Tetragonal Pb2ZnSnTe4 from first principles

Pb2ZnSnTe4 was modelled from Pb2CdSnTe4 (P4mm; itself made from PbTe by substitution) by replacing Cd by Zn.

The geometry is from r2SCAN (our DFT code, 500 eV cutoff) under symmetry constraints. Single-point runs followed with BLYP+SOC (VASP). Values from PBEsol (our DFT code) and the machine-learned potential PET-OMat-S follow a separate relaxation.

Computing times, on virtual CPUs of a shared AMD EPYC server
Method | k-points | One run
r2SCAN (our DFT code) | 9×9×3 | 1.8 min on 1 CPU
PBEsol (our DFT code) | 9×9×3 | 57 s on 1 CPU
BLYP+SOC (VASP) | 9×9×3 | not given
TPSS (VASP) | 9×9×3 | not given
HSE06 (our DFT code) | 9×9×3 | 72 s on 8 CPUs
PET-OMat-S | n/a | under 1 s on 1 CPU
One run is the wall time to compute the 8-atom cell from scratch, at fixed geometry with those k-points, plus any analysis of its bands, orbitals and charges, which differs between methods.

A machine-learned potential finds that this structure, once disturbed, distorts and gains at least 53 meV per atom. The density of states is a broadened average over interpolated bands, and can be 20% or more from the value at the Fermi level itself.

The crystal is tetragonal (P4mm). Its primitive cell in POSCAR format:
Pb2ZnSnTe4
1.0
0 -3.1887 3.1887
0 3.1887 3.1887
-12.5145 0 0
Zn Sn Te Pb
1 1 4 2
Direct
0 0 0.2505
0.5 0.5 0.0111
0 0 0.0196
0.5 0.5 0.7519
0 0 0.4706
0.5 0.5 0.2451
0 0 0.757
0.5 0.5 0.4942

At 0 K, r2SCAN finds it unstable, with imaginary vibration at the zone centre (down to 106i cm⁻¹).

Method | Formation energy (eV/atom) | Volume per atom (Å³) | Density of states at E_F (states/eV per atom) | Highest phonon at Γ (cm⁻¹)
r2SCAN | −0.321 | 31.81 | 0.09 | 139
PBEsol | −0.239 | 30.42 | 0.18 | 136
BLYP+SOC | n/a | n/a | 0.20 | n/a
PET-OMat-S | −0.281 | 32.46 | n/a | 133

It has no band gap in r2SCAN. It has none in HSE06 either.